Relaxed structures: Sr2HfZrO6

One point defect at a time was put into Sr2HfZrO6: Zr vacancy; Hf-on-Zr antisite; Zr-on-Hf antisite. The perfect cell has 40 atoms. Its lattice was held, and the atoms relaxed.

A neutral Zr vacancy in Sr2HfZrO6 (Pmna), 40-atom cell, spin-polarized, relaxed in PBEsol (Quantum ESPRESSO):
{"group": "C2/m", "cell": {"a": 11.598, "b": 11.562, "c": 9.977, "beta": 125.54}, "sites": [["Hf", "4h", 0, 0.2504, 0.5], ["Hf", "4i", 0.2445, 0.5, 0.4824], ["O", "4i", 0.1714, 0, 0.2689], ["O", "4i", 0.1747, 0.5, 0.2445], ["O", "8j", 0.0967, 0.373, 0.9488], ["O", "8j", 0.1019, 0.1245, 0.4559], ["O", "8j", 0.103, 0.3749, 0.4541], ["O", "8j", 0.1161, 0.1249, 0.9686], ["O", "8j", 0.1641, 0.2487, 0.748], ["Sr", "4i", 0.1111, 0, 0.7568], ["Sr", "4i", 0.1391, 0.5, 0.7663], ["Sr", "8j", 0.1157, 0.2269, 0.2359], ["Zr", "2b", 0, 0.5, 0], ["Zr", "4e", 0.25, 0.25, 0]]}

A neutral Hf-on-Zr antisite in Sr2HfZrO6 (Pmna), 40-atom cell, relaxed in PBEsol (Quantum ESPRESSO):
{"group": "C2/m", "cell": {"a": 11.598, "b": 11.562, "c": 9.977, "beta": 125.54}, "sites": [["Hf", "2a", 0, 0, 0], ["Hf", "4h", 0, 0.2498, 0.5], ["Hf", "4i", 0.2498, 0, 0.4997], ["O", "4i", 0.1655, 0, 0.25], ["O", "4i", 0.1671, 0.5, 0.2512], ["O", "8j", 0.1015, 0.375, 0.953], ["O", "8j", 0.102, 0.1246, 0.955], ["O", "8j", 0.1027, 0.125, 0.4552], ["O", "8j", 0.1029, 0.375, 0.456], ["O", "8j", 0.1657, 0.2493, 0.749], ["Sr", "4i", 0.119, 0, 0.7495], ["Sr", "4i", 0.1194, 0.5, 0.7491], ["Sr", "8j", 0.1199, 0.2498, 0.2507], ["Zr", "2b", 0, 0.5, 0], ["Zr", "4e", 0.25, 0.25, 0]]}

A neutral Zr-on-Hf antisite in Sr2HfZrO6 (Pmna), 40-atom cell, relaxed in PBEsol (Quantum ESPRESSO):
{"group": "C2/m", "cell": {"a": 11.598, "b": 11.562, "c": 9.977, "beta": 125.54}, "sites": [["Hf", "2c", 0, 0, 0.5], ["Hf", "4f", 0.25, 0.25, 0.5], ["O", "4i", 0.1658, 0, 0.7488], ["O", "4i", 0.1675, 0.5, 0.75], ["O", "8j", 0.1014, 0.1251, 0.9526], ["O", "8j", 0.1016, 0.375, 0.9533], ["O", "8j", 0.1023, 0.3746, 0.4537], ["O", "8j", 0.1028, 0.125, 0.4556], ["O", "8j", 0.1673, 0.2493, 0.251], ["Sr", "4i", 0.1195, 0, 0.2509], ["Sr", "4i", 0.12, 0.5, 0.2506], ["Sr", "8j", 0.119, 0.2498, 0.7493], ["Zr", "2d", 0, 0.5, 0.5], ["Zr", "4g", 0, 0.2498, 0], ["Zr", "4i", 0.2499, 0, 0.9998]]}
